Hexagonal Ni2CuIn from first principles

This crystal was built from Ni2AgIn (P-6m2; itself made from NiIn by substitution) by replacing Ag by Cu.

We optimised the atoms and lattice with plane-wave PBEsol in VASP, keeping the symmetry. For comparison we relaxed it with the machine-learned potential PET-OMat-S and r2SCAN (VASP).

Computing times, on virtual CPUs of a shared server
Method | k-points | Work | Runs | Total CPU time
PBEsol (VASP) | 7×7×4 | 4 cells of 12 atoms, relaxed | 38 | 5.4 h
r2SCAN (VASP) | 7×7×4 | 4 cells of 12 atoms, relaxed | 19 | 12 h
PET-OMat-S | n/a | 4 cells of 12 atoms, relaxed, some with phonons and elastic constants | 118 | 1 min
This crystal was computed as one of a series. A total includes any relaxation, mostly from another method's geometry, and further runs for band edges, spin states, other properties or references, whose cells and meshes can differ.

The properties listed below are for a state with no moment on Ni. The density of states is a broadened average over interpolated bands, and can be 20% or more from the value at the Fermi level itself. The k-mesh alone can make changes of about 3% in the density of states, so its trend here is hardly resolved.

Method | Formation energy (eV/atom) | Volume per atom (Å³) | Bulk modulus (GPa) | Density of states within 0.4 eV of E_F (states/eV per atom)
PBEsol | 0.105 | 14.74 | n/a | 0.75
PET-OMat-S | 0.093 | 15.51 | 116 | n/a
r2SCAN | n/a | 15.07 | n/a | 0.71

It has no band gap in PBEsol, and the states at the Fermi level are mainly Ni d.

At 0 K, PET-OMat-S finds no imaginary vibration in a supercell of 48 atoms. In PBEsol it is unstable against its elements.

The crystal is hexagonal (P-6m2). Its primitive cell in extended XYZ format, in Å:
12
Lattice="2.4322 -4.2127 0 2.4322 4.2127 0 0 0 8.6325" pbc="T T T"
Ni 1.235 2.095 6.521
Ni 2.432 0.022 6.521
Ni 3.629 2.095 6.521
Ni 1.235 2.095 2.112
Ni 2.432 0.022 2.112
Ni 3.629 2.095 2.112
Cu 2.432 1.404 0
Cu 0 0 7.09
Cu 0 0 1.542
In 2.432 -1.404 0
In 2.432 -1.404 4.316
In 2.432 1.404 4.316